Relaxed structures: SiC

In SiC, one C atom in 14 was replaced by B, N or O. All runs used one cell of 28 atoms, in which the atoms and the lattice relaxed.

SiC (C2/m), relaxed in PBE+D3(BJ) (Quantum ESPRESSO):
{"group": "C2/m", "cell": {"a": 3.778, "b": 9.657, "c": 3.144, "beta": 90.02}, "sites": [["C", "4g", 0, 0.071, 0], ["Si", "4h", 0, 0.1768, 0.5]]}

B substituting for C in SiC (C2/m), 1 in 14, relaxed in PBE+D3(BJ) (Quantum ESPRESSO):
28
Lattice="5.3913 -3.1532 -5.0798 5.7417 -3.1532 4.6801 -2.0392 -6.3217 -4.813" pbc="T T T"
Si 3.405 -7.885 -8.196
Si 5.324 -7.893 -6.8
Si 1.605 -7.839 -6.674
C 5.334 -9.459 -5.774
C 5.387 -6.327 -5.776
C 1.625 -6.272 -5.636
C 5.379 -9.465 -4.401
C 5.441 -6.321 -4.403
C 5.404 -3.158 -4.395
C 1.674 -6.316 -4.266
Si 5.447 -7.893 -3.378
Si 5.448 -4.747 -3.384
Si 1.73 -7.895 -3.233
Si 1.747 -4.748 -3.25
Si 7.355 -7.871 -1.97
Si 7.353 -4.707 -1.974
Si 3.651 -4.794 -1.861
Si 3.645 -7.914 -1.837
C 7.396 -6.287 -0.959
C 3.706 -6.36 -0.824
B 3.686 -3.155 -0.789
C 7.455 -6.306 0.418
C 3.756 -6.316 0.546
C 3.739 -3.155 0.683
Si 7.484 -4.717 1.429
Si 3.773 -4.738 1.579
Si 5.686 -4.757 2.972
C 5.715 -3.177 3.987

N substituting for C in SiC (C2/m), 1 in 14, spin-polarized, relaxed in PBE+D3(BJ) (Quantum ESPRESSO):
28
Lattice="5.4802 -3.1243 -5.0201 5.8261 -3.1243 4.6142 -2.0564 -6.2469 -4.7495" pbc="T T T"
C 3.456 -9.363 -9.088
Si 3.496 -7.811 -8.057
Si 5.42 -7.81 -6.713
Si 1.649 -7.843 -6.594
C 5.467 -9.381 -5.699
C 5.446 -6.238 -5.698
C 1.698 -6.288 -5.561
C 5.507 -9.377 -4.325
C 5.504 -6.243 -4.325
C 1.75 -6.254 -4.189
Si 5.542 -7.81 -3.31
Si 5.557 -4.675 -3.309
Si 1.779 -7.824 -3.19
Si 1.762 -4.684 -3.171
Si 7.472 -7.838 -1.979
Si 7.485 -4.699 -1.975
Si 3.713 -7.782 -1.844
Si 3.709 -4.652 -1.844
C 7.515 -6.27 -0.958
N 3.743 -3.124 -0.86
C 3.743 -9.349 -0.823
C 3.735 -6.207 -0.811
C 7.555 -6.256 0.412
C 3.792 -3.124 0.512
C 3.781 -6.241 0.561
Si 7.584 -4.697 1.441
Si 3.824 -4.671 1.56
Si 5.756 -4.674 2.911

O substituting for C in SiC (C2/m), 1 in 14, relaxed in PBE+D3(BJ) (Quantum ESPRESSO):
28
Lattice="5.4927 -3.1182 -5.0237 5.8388 -3.1182 4.6169 -2.0622 -6.2374 -4.7524" pbc="T T T"
C 3.471 -9.342 -9.1
Si 3.519 -7.797 -8.058
Si 5.432 -7.796 -6.699
Si 1.642 -7.798 -6.637
C 5.478 -9.369 -5.69
C 5.458 -6.223 -5.689
C 1.686 -6.292 -5.547
C 5.514 -9.359 -4.317
C 5.521 -6.233 -4.317
C 1.746 -6.252 -4.176
Si 5.554 -7.796 -3.301
Si 5.598 -4.66 -3.314
Si 1.785 -7.829 -3.206
Si 1.75 -4.677 -3.168
Si 7.492 -7.845 -1.984
Si 7.522 -4.685 -1.973
Si 3.725 -4.676 -1.885
Si 3.716 -7.747 -1.848
C 7.533 -6.268 -0.964
O 3.748 -3.118 -0.933
C 3.748 -9.324 -0.828
C 3.759 -6.182 -0.795
C 7.562 -6.25 0.406
C 3.797 -6.222 0.577
C 3.802 -3.118 0.559
Si 7.572 -4.695 1.442
Si 3.828 -4.645 1.547
Si 5.749 -4.67 2.917
